Relaxed structures: Ti3Sn

In Ti3Sn, one Sn atom in 8 was replaced by Ge, As or Cd. All runs used one cell of 32 atoms, in which the atoms and the lattice relaxed.

Ti3Sn (Pm-3m), relaxed in rVV10+SOC (our DFT code):
{"group": "Pm-3m", "cell": {"a": 4.175}, "sites": [["Sn", "1a", 0, 0, 0], ["Ti", "3c", 0, 0.5, 0.5]]}

Ti3Sn (Pm-3m), relaxed in r2SCAN+D3(BJ)-ATM (our DFT code):
{"group": "Pm-3m", "cell": {"a": 4.136}, "sites": [["Sn", "1a", 0, 0, 0], ["Ti", "3c", 0, 0.5, 0.5]]}

Ge substituting for Sn in Ti3Sn (Pm-3m), 1 in 8, relaxed in r2SCAN (our DFT code):
{"group": "Pm-3m", "cell": {"a": 8.27}, "sites": [["Ge", "1a", 0, 0, 0], ["Sn", "1b", 0.5, 0.5, 0.5], ["Sn", "3c", 0, 0.5, 0.5], ["Sn", "3d", 0, 0, 0.5], ["Ti", "12i", 0, 0.2432, 0.2432], ["Ti", "12j", 0.2483, 0.2483, 0.5]]}

Ge substituting for Sn in Ti3Sn (Pm-3m), 1 in 8, relaxed in PBEsol (Quantum ESPRESSO):
{"group": "Pm-3m", "cell": {"a": 8.186}, "sites": [["Ge", "1a", 0, 0, 0], ["Sn", "1b", 0.5, 0.5, 0.5], ["Sn", "3c", 0, 0.5, 0.5], ["Sn", "3d", 0, 0, 0.5], ["Ti", "12i", 0, 0.2419, 0.2419], ["Ti", "12j", 0.2474, 0.2474, 0.5]]}

Ge substituting for Sn in Ti3Sn (Pm-3m), 1 in 8, relaxed in BEEF-vdW (VASP):
{"group": "Pm-3m", "cell": {"a": 8.297}, "sites": [["Ge", "1a", 0, 0, 0], ["Sn", "1b", 0.5, 0.5, 0.5], ["Sn", "3c", 0, 0.5, 0.5], ["Sn", "3d", 0, 0, 0.5], ["Ti", "12i", 0, 0.2423, 0.2423], ["Ti", "12j", 0.2477, 0.2477, 0.5]]}

Ge substituting for Sn in Ti3Sn (Pm-3m), 1 in 8, relaxed in rVV10+SOC (our DFT code):
{"group": "Pm-3m", "cell": {"a": 8.312}, "sites": [["Ge", "1a", 0, 0, 0], ["Sn", "1b", 0.5, 0.5, 0.5], ["Sn", "3c", 0, 0.5, 0.5], ["Sn", "3d", 0, 0, 0.5], ["Ti", "12i", 0, 0.2427, 0.2427], ["Ti", "12j", 0.2479, 0.2479, 0.5]]}

Ge substituting for Sn in Ti3Sn (Pm-3m), 1 in 8, relaxed in r2SCAN+D3(BJ)-ATM (our DFT code):
{"group": "Pm-3m", "cell": {"a": 8.232}, "sites": [["Ge", "1a", 0, 0, 0], ["Sn", "1b", 0.5, 0.5, 0.5], ["Sn", "3c", 0, 0.5, 0.5], ["Sn", "3d", 0, 0, 0.5], ["Ti", "12i", 0, 0.2437, 0.2437], ["Ti", "12j", 0.2485, 0.2485, 0.5]]}

Ge substituting for Sn in Ti3Sn (Pm-3m), 1 in 8, relaxed in HSE06 (our DFT code):
{"group": "Pm-3m", "cell": {"a": 8.255}, "sites": [["Ge", "1a", 0, 0, 0], ["Sn", "1b", 0.5, 0.5, 0.5], ["Sn", "3c", 0, 0.5, 0.5], ["Sn", "3d", 0, 0, 0.5], ["Ti", "12i", 0, 0.2449, 0.2449], ["Ti", "12j", 0.2493, 0.2493, 0.5]]}

As substituting for Sn in Ti3Sn (Pm-3m), 1 in 8, relaxed in r2SCAN (our DFT code):
{"group": "Pm-3m", "cell": {"a": 8.266}, "sites": [["As", "1a", 0, 0, 0], ["Sn", "1b", 0.5, 0.5, 0.5], ["Sn", "3c", 0, 0.5, 0.5], ["Sn", "3d", 0, 0, 0.5], ["Ti", "12i", 0, 0.2426, 0.2426], ["Ti", "12j", 0.2483, 0.2483, 0.5]]}

As substituting for Sn in Ti3Sn (Pm-3m), 1 in 8, relaxed in PBEsol (Quantum ESPRESSO):
{"group": "Pm-3m", "cell": {"a": 8.182}, "sites": [["As", "1a", 0, 0, 0], ["Sn", "1b", 0.5, 0.5, 0.5], ["Sn", "3c", 0, 0.5, 0.5], ["Sn", "3d", 0, 0, 0.5], ["Ti", "12i", 0, 0.2413, 0.2413], ["Ti", "12j", 0.2472, 0.2472, 0.5]]}

As substituting for Sn in Ti3Sn (Pm-3m), 1 in 8, relaxed in BEEF-vdW (VASP):
{"group": "Pm-3m", "cell": {"a": 8.294}, "sites": [["As", "1a", 0, 0, 0], ["Sn", "1b", 0.5, 0.5, 0.5], ["Sn", "3c", 0, 0.5, 0.5], ["Sn", "3d", 0, 0, 0.5], ["Ti", "12i", 0, 0.2417, 0.2417], ["Ti", "12j", 0.2477, 0.2477, 0.5]]}

As substituting for Sn in Ti3Sn (Pm-3m), 1 in 8, relaxed in rVV10+SOC (our DFT code):
{"group": "Pm-3m", "cell": {"a": 8.312}, "sites": [["As", "1a", 0, 0, 0], ["Sn", "1b", 0.5, 0.5, 0.5], ["Sn", "3c", 0, 0.5, 0.5], ["Sn", "3d", 0, 0, 0.5], ["Ti", "12i", 0, 0.2424, 0.2424], ["Ti", "12j", 0.2479, 0.2479, 0.5]]}

As substituting for Sn in Ti3Sn (Pm-3m), 1 in 8, relaxed in r2SCAN+D3(BJ)-ATM (our DFT code):
{"group": "Pm-3m", "cell": {"a": 8.228}, "sites": [["As", "1a", 0, 0, 0], ["Sn", "1b", 0.5, 0.5, 0.5], ["Sn", "3c", 0, 0.5, 0.5], ["Sn", "3d", 0, 0, 0.5], ["Ti", "12i", 0, 0.2432, 0.2432], ["Ti", "12j", 0.2484, 0.2484, 0.5]]}

As substituting for Sn in Ti3Sn (Pm-3m), 1 in 8, relaxed in HSE06 (our DFT code):
{"group": "Pm-3m", "cell": {"a": 8.249}, "sites": [["As", "1a", 0, 0, 0], ["Sn", "1b", 0.5, 0.5, 0.5], ["Sn", "3c", 0, 0.5, 0.5], ["Sn", "3d", 0, 0, 0.5], ["Ti", "12i", 0, 0.2443, 0.2443], ["Ti", "12j", 0.249, 0.249, 0.5]]}

Cd substituting for Sn in Ti3Sn (Pm-3m), 1 in 8, relaxed in r2SCAN (our DFT code):
{"group": "Pm-3m", "cell": {"a": 8.3}, "sites": [["Cd", "1a", 0, 0, 0], ["Sn", "1b", 0.5, 0.5, 0.5], ["Sn", "3c", 0, 0.5, 0.5], ["Sn", "3d", 0, 0, 0.5], ["Ti", "12i", 0, 0.2502, 0.2502], ["Ti", "12j", 0.25, 0.25, 0.5]]}

Cd substituting for Sn in Ti3Sn (Pm-3m), 1 in 8, relaxed in PBEsol (Quantum ESPRESSO):
{"group": "Pm-3m", "cell": {"a": 8.214}, "sites": [["Cd", "1a", 0, 0, 0], ["Sn", "1b", 0.5, 0.5, 0.5], ["Sn", "3c", 0, 0.5, 0.5], ["Sn", "3d", 0, 0, 0.5], ["Ti", "12i", 0, 0.2502, 0.2502], ["Ti", "12j", 0.2503, 0.2503, 0.5]]}

Cd substituting for Sn in Ti3Sn (Pm-3m), 1 in 8, relaxed in BEEF-vdW (VASP):
{"group": "Pm-3m", "cell": {"a": 8.33}, "sites": [["Cd", "1a", 0, 0, 0], ["Sn", "1b", 0.5, 0.5, 0.5], ["Sn", "3c", 0, 0.5, 0.5], ["Sn", "3d", 0, 0, 0.5], ["Ti", "12i", 0, 0.2511, 0.2511], ["Ti", "12j", 0.2502, 0.2502, 0.5]]}

Cd substituting for Sn in Ti3Sn (Pm-3m), 1 in 8, relaxed in rVV10+SOC (our DFT code):
{"group": "Pm-3m", "cell": {"a": 8.341}, "sites": [["Cd", "1a", 0, 0, 0], ["Sn", "1b", 0.5, 0.5, 0.5], ["Sn", "3c", 0, 0.5, 0.5], ["Sn", "3d", 0, 0, 0.5], ["Ti", "12i", 0, 0.2505, 0.2505], ["Ti", "12j", 0.2501, 0.2501, 0.5]]}

Cd substituting for Sn in Ti3Sn (Pm-3m), 1 in 8, relaxed in r2SCAN+D3(BJ)-ATM (our DFT code):
{"group": "Pm-3m", "cell": {"a": 8.261}, "sites": [["Cd", "1a", 0, 0, 0], ["Sn", "1b", 0.5, 0.5, 0.5], ["Sn", "3c", 0, 0.5, 0.5], ["Sn", "3d", 0, 0, 0.5], ["Ti", "12i", 0, 0.2503, 0.2503], ["Ti", "12j", 0.25, 0.25, 0.5]]}

Cd substituting for Sn in Ti3Sn (Pm-3m), 1 in 8, relaxed in HSE06 (our DFT code):
{"group": "Pm-3m", "cell": {"a": 8.285}, "sites": [["Cd", "1a", 0, 0, 0], ["Sn", "1b", 0.5, 0.5, 0.5], ["Sn", "3c", 0, 0.5, 0.5], ["Sn", "3d", 0, 0, 0.5], ["Ti", "12i", 0, 0.2505, 0.2505], ["Ti", "12j", 0.2499, 0.2499, 0.5]]}
